Tetragonal CsRbK2S2 from first principles

CsRbK2S2 was derived from CsRbNa2S2 (P4mm) by replacing Na by K.

VASP relaxed the cell in r2SCAN, with PBE PAW potentials (S, K_sv, Rb_sv, Cs_sv), a 520 eV cutoff, Gaussian smearing of 0.02 eV. That geometry also served for the hybrid HSE06 (Quantum ESPRESSO). A copy was also relaxed with PBEsol (GPAW) and the machine-learned potential PET-MAD-S 1.6.

Computing times, on virtual CPUs of a shared AMD EPYC server
Method | k-points | One run
r2SCAN (VASP) | 5×5×3 | not given
PBEsol (GPAW) | 5×5×3 | 46 s on 2 CPUs
r2SCAN+D3(BJ) (GPAW) | 5×5×3 | 89 s on 2 CPUs
HSE06 (Quantum ESPRESSO) | 3×3×2 | not given
HSE12 (VASP) | 3×3×2 | not given
PET-MAD-S 1.6 | n/a | under 1 s on 1 CPU
One run is the wall time to compute the 6-atom cell from scratch, at fixed geometry with those k-points, plus any analysis of its bands, orbitals and charges, which differs between methods.

The formation energy's elemental references include the S8 molecule.

The crystal is tetragonal (P4mm). Its primitive cell in extended XYZ format, in Å:
6
Lattice="5.064 0 0 0 5.064 0 0 0 8.1853" pbc="T T T"
K 2.532 0 5.289
K 0 2.532 5.289
S 0 0 3.433
S 2.532 2.532 7.161
Rb 2.532 2.532 2.281
Cs 0 0 0.059

Property | r2SCAN | HSE06 | PBEsol | PET-MAD-S 1.6
Band gap (eV) | 2.72 | 3.10 | 2.22 | n/a
Formation energy (eV/atom) | −1.230 | n/a | −1.055 | −1.260
Volume per atom (Å³) | 34.98 | n/a | 33.56 | 34.82
Bulk modulus (GPa) | n/a | n/a | 18 | 18
Harmonic-mean electron mass (m_e) | 0.331 | n/a | 0.305 | n/a
Harmonic-mean hole mass (m_e) | 1.83 | n/a | 1.62 | n/a
Shear modulus (GPa) | n/a | n/a | 7 | 7
Debye temperature from elasticity (K) | n/a | n/a | 158 | 162
Highest TO phonon at Γ (cm⁻¹) | 193 | n/a | 193 | 190

In r2SCAN the gap is direct; the valence edge is mainly S p; the conduction edge is mainly S s, Rb s and K s.

At 0 K, r2SCAN finds no imaginary vibration at the zone centre.